Computed properties of GeYSb3Te7 (P3m1)

This crystal was derived from GeBiSb3Te7 (P3m1; itself made from GeSb4Te7 by substitution) by replacing Bi by Y.

Method
The geometry is from rev-vdW-DF2 (VASP, 500 eV cutoff) under symmetry constraints. Single-point runs followed with the hybrid HSEsol (VASP) and r2SCAN (VASP).

Computing times, on virtual CPUs of a shared server
Method | k-points | One run
rev-vdW-DF2 (VASP) | 8×8×1 | 1.9 min on 6 CPUs
r2SCAN (VASP) | 8×8×1 | 39 min on 1 CPU
HSEsol (VASP) | 5×5×1 | 11 min on 6 CPUs
One run is the wall time to compute the 12-atom cell from scratch, at fixed geometry with those k-points, plus any analysis of its bands, orbitals and charges, which differs between methods.

Spin-orbit coupling is left out of the properties listed below, though the crystal holds Te. In rev-vdW-DF2, the conduction edge lies off the points of symmetry and was only roughly located, which at times puts the electron mass 10% or more off.

Properties
Property | rev-vdW-DF2 | HSEsol | r2SCAN
Band gap (eV) | 0.40 | 0.60 | 0.45
Formation energy (eV/atom) | −0.385 | n/a | n/a
Volume per atom (Å³) | 31.96 | n/a | n/a
Harmonic-mean electron mass (m_e) | 0.211 | n/a | 0.479
Harmonic-mean hole mass (m_e) | 0.15 | n/a | 0.10

In rev-vdW-DF2 the gap is nearly direct; the valence edge is mainly Te p.

Structure
data_GeYSb3Te7
_symmetry_space_group_name_H-M 'P3m1'
_symmetry_Int_Tables_number 156
_cell_length_a 4.301
_cell_length_b 4.301
_cell_length_c 23.946
_cell_angle_alpha 90
_cell_angle_beta 90
_cell_angle_gamma 120
loop_
_atom_site_label
_atom_site_fract_x
_atom_site_fract_y
_atom_site_fract_z
Ge1 0 0 0.4998
Sb1 0.3333 0.6667 0.0873
Sb2 0.6667 0.3333 0.6542
Sb3 0.3333 0.6667 0.345
Te1 0.6667 0.3333 0.1575
Te2 0.3333 0.6667 0.848
Te3 0 0 0.2722
Te4 0.3333 0.6667 0.5678
Te5 0.6667 0.3333 0.4266
Te6 0 0 0.9991
Te7 0 0 0.7248
Y1 0.6667 0.3333 0.9176

Y has 6 Te at 2.99 to 3.16 Å; Ge has 6 Te at 2.97 to 3.04 Å; Sb has 6 Te at 3.00 to 3.26 Å.